TaNbMn (Imma)

This crystal was derived from TaVMn (Imma) by replacing V by Nb.

PBEsol: plane-wave DFT (VASP), gave the structure
SevenNet-l3i5: machine-learned potential, relaxed for itself
r2SCAN: meta-GGA DFT (VASP), at the PBEsol geometry

Computing times, on virtual CPUs of a shared Intel Xeon server
Method | k-points | One run
PBEsol (VASP) | 11×11×11 | not given
r2SCAN (VASP) | 11×11×11 | not given
SevenNet-l3i5 | n/a | under 1 s on 1 CPU
PBEsol+DMFT (w2dynamics) | 8×8×8 | 13 min on 8 CPUs
One run is the wall time to compute the 6-atom cell from scratch, at fixed geometry with those k-points, plus any analysis of its bands, orbitals and charges, which differs between methods. DMFT's k-points and times are for primitive cells, which can have fewer atoms, and one run covers its bands and all the iterations of its loop.

The formation energy's elemental references include antiferromagnetic fcc Mn. The density of states is a broadened average over interpolated bands, and can be 20% or more from the value at the Fermi level itself. Bulk TaNbMn was computed with parallel spins. At its relaxed geometry under PBEsol, one antiparallel start ends within 15 meV per magnetic atom, so the true order is left open.

data_TaNbMn
_symmetry_space_group_name_H-M 'Imma'
_symmetry_Int_Tables_number 74
_cell_length_a 5.127
_cell_length_b 5.26
_cell_length_c 6.891
_cell_angle_alpha 90
_cell_angle_beta 90
_cell_angle_gamma 90
loop_
_atom_site_label
_atom_site_fract_x
_atom_site_fract_y
_atom_site_fract_z
Nb1 0 0 0
Mn1 0.25 0.25 0.75
Ta1 0 0.25 0.3836

Formation energy (eV/atom): PBEsol gives −0.017, SevenNet-l3i5 gives 0.010
Spin moment per atom (μB): PBEsol gives 0.21, r2SCAN gives 0.38
Volume per atom (Å³): PBEsol gives 15.48, SevenNet-l3i5 gives 16.07
Bulk modulus (GPa): SevenNet-l3i5 gives 211
Density of states at E_F (states/eV per atom): PBEsol gives 0.93, r2SCAN gives 0.73

It has no band gap in PBEsol, and the states at the Fermi level are mainly Mn d and Ta d. Dynamical mean-field theory (PBEsol+DMFT in w2dynamics; U = 6 eV and J = 0.76 eV on Mn d; U = 3 eV and J = 0.48 eV on Nb d) describes the paramagnet at 600 K. Such results depend on U and J. The paramagnet is a Fermi liquid. It has a mass enhancement of 1.5 and no large unscreened d moment.

At 0 K, SevenNet-l3i5 finds no imaginary vibration in a supercell of 48 atoms.